Relaxed structures: TaMoSe4

One point defect at a time was put into TaMoSe4: Mo vacancy; Se-on-Ta antisite; Mo-on-Ta antisite. The perfect cell has 24 atoms. Its lattice was held, and the atoms relaxed.

A neutral Mo vacancy in TaMoSe4 (P-6m2), 24-atom cell, relaxed in PBE+D3(BJ) (VASP):
{"group": "P-6m2", "cell": {"a": 6.707, "c": 12.656}, "sites": [["Mo", "3j", 0.1652, 0.3304, 0], ["Se", "2h", "1/3", "2/3", 0.1297], ["Se", "2i", "2/3", "1/3", 0.3668], ["Se", "6n", 0.1671, 0.3342, 0.3642], ["Se", "6n", 0.3334, 0.1667, 0.1278], ["Ta", "1d", "1/3", "2/3", 0.5], ["Ta", "3k", 0.3296, 0.1648, 0.5]]}

A neutral Se-on-Ta antisite in TaMoSe4 (P-6m2), 24-atom cell, relaxed in PBE+D3(BJ) (VASP):
{"group": "Amm2", "cell": {"a": 12.656, "b": 6.707, "c": 11.617}, "sites": [["Mo", "2a", 0, 0, 0.1684], ["Mo", "2a", 0, 0, 0.6683], ["Mo", "4d", 0, 0.2497, 0.9188], ["Se", "2b", 0.5, 0, 0.895], ["Se", "4c", 0.1298, 0, 0.3353], ["Se", "4c", 0.1301, 0, 0.835], ["Se", "4c", 0.3644, 0, 0.6586], ["Se", "4c", 0.3682, 0, 0.1665], ["Se", "8f", 0.1304, 0.2498, 0.0855], ["Se", "8f", 0.3572, 0.2348, 0.4158], ["Ta", "2b", 0.5, 0, 0.3385], ["Ta", "4e", 0.5, 0.2421, 0.5787]]}

A neutral Mo-on-Ta antisite in TaMoSe4 (P-6m2), 24-atom cell, relaxed in PBE+D3(BJ) (VASP):
{"group": "P-6m2", "cell": {"a": 6.707, "c": 12.656}, "sites": [["Mo", "1b", 0, 0, 0.5], ["Mo", "1c", "1/3", "2/3", 0], ["Mo", "3j", 0.3333, 0.1666, 0], ["Se", "2g", 0, 0, 0.1303], ["Se", "2h", "1/3", "2/3", 0.3622], ["Se", "6n", 0.3311, 0.1656, 0.3676], ["Se", "6n", 0.5, 0, 0.1302], ["Ta", "3k", 0.0069, 0.5034, 0.5]]}
